Relaxed structures: Ga4P3As

In Ga4P3As, one Ga atom in 16 (next to 4 P) was replaced by Si or Pb. All runs used one cell of 32 atoms, in which the atoms and the lattice relaxed.

Si substituting for Ga (next to 4 P) in Ga4P3As (P-4m2), 1 in 16, relaxed in LDA (VASP):
32
Lattice="0 -7.7491 0 7.7522 0 0 -3.8761 -3.8746 10.7017" pbc="T T T"
As 1.938 -5.791 0.025
As 1.938 -1.958 0.025
Ga 5.814 -7.749 1.349
Ga 1.938 -7.749 1.415
Ga 5.814 -3.875 1.419
Ga 1.938 -3.875 1.488
P -0.017 -7.749 2.702
P 3.894 -7.749 2.702
P -0.032 -3.875 2.775
P 3.908 -3.875 2.775
Ga -0.005 -5.842 4.053
Ga 3.881 -5.842 4.053
Ga -0.005 -1.907 4.053
Ga 3.881 -1.907 4.053
P 1.938 -9.684 5.348
P 1.938 -5.815 5.348
P -1.938 -9.639 5.406
P -1.938 -5.859 5.406
Si -1.938 -7.749 6.663
Ga 1.938 -7.749 6.652
Ga -1.938 -3.875 6.674
Ga 1.938 -3.875 6.663
P -0.047 -7.749 7.918
P 3.923 -7.749 7.918
P -0.003 -3.875 7.977
P 3.879 -3.875 7.977
Ga -0.032 -9.681 9.27
Ga 3.908 -9.681 9.27
Ga -0.032 -5.817 9.27
Ga 3.908 -5.817 9.27
As 1.938 -9.654 10.654
As 1.938 -5.845 10.654

Pb substituting for Ga (next to 4 P) in Ga4P3As (P-4m2), 1 in 16, relaxed in LDA (VASP):
32
Lattice="0 -7.7746 0 7.7832 0 0 -3.8916 -3.8873 10.9796" pbc="T T T"
As 5.837 -5.88 0.08
As 5.837 -1.894 0.08
Ga 1.946 -7.775 1.439
Ga 1.946 -3.887 1.358
Ga 5.837 -3.887 1.445
Ga 5.837 -7.775 1.551
P 0.041 -3.887 2.722
P 3.851 -3.887 2.722
P 0.027 -7.775 2.822
P 3.865 -7.775 2.822
Ga 0.04 -5.793 4.096
Ga 3.851 -5.793 4.096
Ga 0.04 -1.981 4.096
Ga 3.851 -1.981 4.096
P 5.837 -5.649 5.329
P 5.837 -2.126 5.329
P 1.946 -5.818 5.486
P 1.946 -1.957 5.486
Ga 1.946 -7.775 6.801
Ga -1.946 -3.887 6.839
Ga 1.946 -3.887 6.836
Pb -1.946 -7.775 6.881
P 0.008 -3.887 8.176
P 3.884 -3.887 8.176
P 0.236 -7.775 8.359
P 3.656 -7.775 8.359
Ga 0.047 -9.764 9.577
Ga 3.845 -9.764 9.577
Ga 0.047 -5.785 9.577
Ga 3.845 -5.785 9.577
As -1.946 -9.738 10.942
As -1.946 -5.811 10.942
